LaZrCo2Ga2 (P-3m1)

This crystal was derived from LaZrNi2Ge2 (P-3m1) by replacing Ni by Co, then replacing Ge by Ga.

We optimised the atoms and lattice with plane-wave r2SCAN, keeping the symmetry. For comparison we relaxed it with the hybrid HSE06, PBEsol and the machine-learned potential MACE-MPA-0.

Computing times, on virtual CPUs of a shared Intel Xeon server
Method | k-points | One run
r2SCAN | 11×11×6 | 2.9 min on 1 CPU
PBEsol | 11×11×6 | 88 s on 1 CPU
r2SCAN (second run) | 11×11×6 | 2 min on 1 CPU
HSE06 | 9×9×5 | 2.2 min on 6 CPUs
MACE-MPA-0 | n/a | under 1 s on 1 CPU
One run is the wall time to compute the 6-atom cell from scratch, at fixed geometry with those k-points, plus any analysis of its bands, orbitals and charges, which differs between methods.

The properties listed below are for a state with no moment on Co. HSE06 tends to make a metal's bands too wide and its moments too large, so a GGA is often nearer to measurement. The density of states is a broadened average over interpolated bands, and can be 20% or more from the value at the Fermi level itself.

The crystal is trigonal, P-3m1 (No. 164), with a = 4.239 Å, c = 7.188 Å. Its sites are Co 2d (1/3, 2/3, 0.373); Ga 2d (2/3, 1/3, 0.285); Zr 1b (0, 0, 1/2); La 1a (0, 0, 0).

Property | r2SCAN | HSE06 | PBEsol | MACE-MPA-0
Formation energy (eV/atom) | −0.442 | −0.324 | −0.499 | −0.480
Volume per atom (Å³) | 18.65 | 18.62 | 18.08 | 19.01
Bulk modulus (GPa) | n/a | n/a | 103 | 77
Density of states at E_F (states/eV per atom) | 0.72 | 0.58 | 0.81 | n/a
Shear modulus (GPa) | n/a | n/a | 49 | 42
Debye temperature from elasticity (K) | n/a | n/a | 323 | 300
Highest phonon at Γ (cm⁻¹) | 223 | n/a | 220 | 186

It has no band gap in r2SCAN. It has none in HSE06 either.

At 0 K, r2SCAN finds no imaginary vibration at the zone centre.